Relaxed structures: ZnN2F2

In ZnN2F2, one N atom in 14 was replaced by C or S. All runs used one cell of 35 atoms, in which the atoms and the lattice relaxed.

ZnN2F2 (C2/m), relaxed in HSE06+D3(BJ):
{"group": "C2/m", "cell": {"a": 5.517, "b": 3.185, "c": 8.079, "beta": 90.38}, "sites": [["F", "4i", 0.1678, 0.5, 0.1149], ["N", "4i", 0.0017, 0, 0.4327], ["Zn", "2a", 0, 0, 0]]}

C substituting for N in ZnN2F2 (C2/m), 1 in 14, spin-polarized, relaxed in rVV10:
35
Lattice="2.8335 -1.5894 -7.7467 -2.8024 8.0878 -0.0713 5.5999 6.4684 0.0612" pbc="T T T"
Zn 0.015 6.524 -7.514
F 3.752 3.274 -6.824
F 1.029 4.752 -6.758
F 3.76 6.519 -6.822
F 6.55 8.136 -6.811
F 3.751 9.736 -6.835
F 3.799 0.18 -6.723
F 6.397 4.898 -6.701
C 0.054 6.411 -5.269
N 2.787 8.071 -4.365
N 2.823 11.292 -4.368
N 2.788 1.685 -4.315
N 2.819 4.89 -4.336
N 5.611 6.539 -4.339
N 5.595 9.716 -4.299
N 0.015 6.449 -4.1
N 0.012 3.234 -3.257
N 2.855 8.091 -3.263
N 2.796 11.377 -3.268
N 2.823 1.49 -3.229
N 2.852 4.841 -3.234
N 5.674 6.408 -3.244
F 1.891 3.236 -0.959
F -0.92 4.881 -1.016
F 1.864 6.48 -0.975
F 1.873 9.716 -0.98
F 4.715 8.019 -0.8
F -1.017 8.088 -0.847
F 1.92 13.026 -0.827
Zn -0.008 3.268 -0.06
Zn 2.786 4.851 0.005
Zn 0.016 6.479 -0.035
Zn 2.784 8.105 -0.016
Zn 0.002 9.719 -0.035
Zn 2.795 11.321 -0.023
